Relaxed structures: CdO

One point defect at a time was put into CdO: Cd vacancy (site 1 of 2); O interstitial; Cd interstitial. The perfect cell has 32 atoms. Its lattice was held, and the atoms relaxed.

CdO (P63mc), relaxed in PBEsol:
{"group": "P6_3mc", "cell": {"a": 3.592, "c": 11.541}, "sites": [["Cd", "2a", 0, 0, 0.4998], ["Cd", "2b", "1/3", "2/3", 0.25], ["O", "2a", 0, 0, 0.1903], ["O", "2b", "1/3", "2/3", 0.4398]]}

A neutral Cd vacancy (site 1 of 2) in CdO (P63mc), 32-atom cell, spin-polarized, relaxed in r2SCAN:
{"group": "P3m1", "cell": {"a": 7.217, "c": 11.567}, "sites": [["Cd", "1a", 0, 0, 0.2493], ["Cd", "1b", "1/3", "2/3", 0.4754], ["Cd", "1c", "2/3", "1/3", 0.7473], ["Cd", "3d", 0.1715, 0.3431, 0.7467], ["Cd", "3d", 0.3316, 0.1658, 0.5025], ["Cd", "3d", 0.3362, 0.1681, 0.9972], ["Cd", "3d", 0.5032, 0.0065, 0.2492], ["O", "1a", 0, 0, 0.4394], ["O", "1b", "1/3", "2/3", 0.258], ["O", "1b", "1/3", "2/3", 0.6747], ["O", "1c", "2/3", "1/3", 0.9389], ["O", "3d", 0.1554, 0.3108, 0.9339], ["O", "3d", 0.3318, 0.1659, 0.6929], ["O", "3d", 0.3327, 0.1663, 0.1879], ["O", "3d", 0.5066, 0.0132, 0.4422]]}

A neutral Cd vacancy (site 1 of 2) in CdO (P63mc), 32-atom cell, spin-polarized, relaxed in PBEsol:
{"group": "P3m1", "cell": {"a": 7.183, "c": 11.541}, "sites": [["Cd", "1a", 0, 0, 0.4759], ["Cd", "1b", "1/3", "2/3", 0.7484], ["Cd", "1c", "2/3", "1/3", 0.2488], ["Cd", "3d", 0.17, 0.3401, 0.2484], ["Cd", "3d", 0.3226, 0.1613, 0.7496], ["Cd", "3d", 0.5003, 0.0006, 0.9952], ["Cd", "3d", 0.5009, 0.0017, 0.503], ["O", "1a", 0, 0, 0.2592], ["O", "1a", 0, 0, 0.6744], ["O", "1b", "1/3", "2/3", 0.9396], ["O", "1c", "2/3", "1/3", 0.4388], ["O", "3d", 0.1735, 0.3469, 0.4413], ["O", "3d", 0.3513, 0.1756, 0.9347], ["O", "3d", 0.5003, 0.0005, 0.187], ["O", "3d", 0.5009, 0.0018, 0.6925]]}

A neutral O interstitial in CdO (P63mc), 32-atom cell, relaxed in r2SCAN:
33
Lattice="7.2169 0 0 -3.6085 6.25 0 0 0 11.5668" pbc="T T T"
Cd 0.058 6.217 0.084
O 5.404 3.131 2.147
O 1.889 3.098 2.166
O -3.542 6.192 2.168
O 0.091 6.198 2.279
Cd 0.029 2.068 2.636
Cd 3.669 2.047 2.913
Cd -1.742 5.175 2.913
Cd 1.907 5.149 2.955
O -0.751 1.639 4.803
O 0.011 2.951 4.8
O 3.505 2.055 5.105
O 1.863 5.173 5.145
O -1.831 5.309 5.105
Cd 0.06 6.215 5.739
Cd 5.179 3.258 5.824
Cd 1.851 3.138 5.922
Cd 3.621 6.2 5.92
O -1.799 3.123 7.993
O 0.041 6.227 7.959
O 0.034 0.017 8.087
O 1.806 3.087 8.089
Cd 1.885 0.995 8.74
Cd 5.409 1.044 8.697
Cd -0.004 4.17 8.697
Cd 3.615 4.163 8.7
O 1.872 1.003 10.922
O 5.436 1.023 10.885
O 0.028 4.157 10.885
O 3.628 4.156 10.862
Cd -1.794 3.12 11.53
Cd 1.841 3.108 11.542
Cd -3.575 6.228 11.543

A neutral O interstitial in CdO (P63mc), 32-atom cell, relaxed in PBEsol:
33
Lattice="7.1831 0 0 -3.5915 6.2207 0 0 0 11.5405" pbc="T T T"
Cd 0.056 6.19 0.082
O 5.374 3.119 2.141
O 1.879 3.088 2.16
O -3.528 6.164 2.161
O 0.085 6.173 2.268
Cd 0.025 2.062 2.624
Cd 3.648 2.04 2.909
Cd 1.893 5.13 2.945
Cd -1.737 5.154 2.908
O -0.746 1.624 4.792
O 0.015 2.933 4.786
O 3.493 2.044 5.091
O 1.847 5.15 5.124
O -1.819 5.279 5.091
Cd 0.057 6.187 5.734
Cd 5.155 3.241 5.821
Cd 1.843 3.124 5.91
Cd 3.603 6.165 5.908
O 0.042 6.197 7.942
O -1.783 3.104 7.978
O 0.036 0.014 8.067
O 1.801 3.073 8.068
Cd 1.876 0.991 8.721
Cd 5.387 1.035 8.681
Cd 3.604 4.14 8.681
Cd 0.001 4.15 8.682
O 3.612 4.137 10.836
O 1.861 1.001 10.895
O 5.41 1.018 10.86
O 0.029 4.139 10.86
Cd -1.784 3.105 11.505
Cd 1.833 3.095 11.518
Cd -3.558 6.2 11.519

A neutral Cd interstitial in CdO (P63mc), 32-atom cell, relaxed in r2SCAN:
33
Lattice="7.2169 0 0 -3.6085 6.25 0 0 0 11.5668" pbc="T T T"
Cd 3.719 0.195 0.047
Cd -0.245 1.757 1.724
O 3.602 5.928 1.833
O -1.762 3.243 2.245
O 3.662 0.182 2.255
O 1.546 3.059 2.264
Cd 1.832 5.285 2.812
Cd -1.815 5.489 2.849
Cd 3.552 2.287 2.934
Cd -0.083 3.528 3.878
O -1.698 4.944 5.036
O 1.727 4.903 5.01
O 3.601 1.936 5.1
O -0.066 1.862 5.253
Cd 3.599 5.971 5.743
Cd 0.044 6.121 5.822
Cd 1.826 2.833 5.95
Cd 5.308 2.881 6.033
O 3.716 0.058 8.004
O 3.639 6.187 7.972
O 1.739 3.053 8.087
O -1.734 3.11 8.169
Cd 3.578 4.079 8.537
Cd 1.847 0.959 8.686
Cd 0.039 4.245 8.73
Cd 5.516 1.022 8.798
O 3.529 4 10.724
O 1.842 1.069 10.899
O 0.036 4.362 10.931
O 5.605 1.197 11.051
Cd 3.706 6.066 11.142
Cd -1.809 3.366 11.486
Cd 1.746 3.159 11.553

A neutral Cd interstitial in CdO (P63mc), 32-atom cell, relaxed in PBEsol:
33
Lattice="7.1831 0 0 -3.5915 6.2207 0 0 0 11.5405" pbc="T T T"
Cd 3.699 0.185 0.043
Cd -0.233 1.753 1.704
O 3.58 5.9 1.846
O 3.636 0.183 2.24
O -1.764 3.216 2.236
O 1.549 3.047 2.259
Cd 1.809 5.263 2.81
Cd -1.803 5.446 2.839
Cd 3.532 2.271 2.93
Cd -0.084 3.49 3.869
O -1.691 4.931 5.024
O 1.733 4.902 5.003
O 3.586 1.935 5.088
O -0.06 1.873 5.28
Cd 3.59 5.958 5.725
Cd 0.044 6.097 5.803
Cd 1.83 2.847 5.943
Cd 5.276 2.886 6.027
O 3.627 6.156 7.942
O 3.696 0.055 7.977
O 1.734 3.043 8.075
O -1.727 3.09 8.157
Cd 3.565 4.066 8.527
Cd 1.838 0.955 8.661
Cd 0.037 4.227 8.708
Cd 5.492 1.006 8.769
O 3.509 3.976 10.708
O 1.836 1.061 10.865
O 0.029 4.334 10.899
O 5.571 1.173 11.008
Cd 3.694 6.032 11.131
Cd 1.729 3.138 11.526
Cd -1.801 3.332 11.455
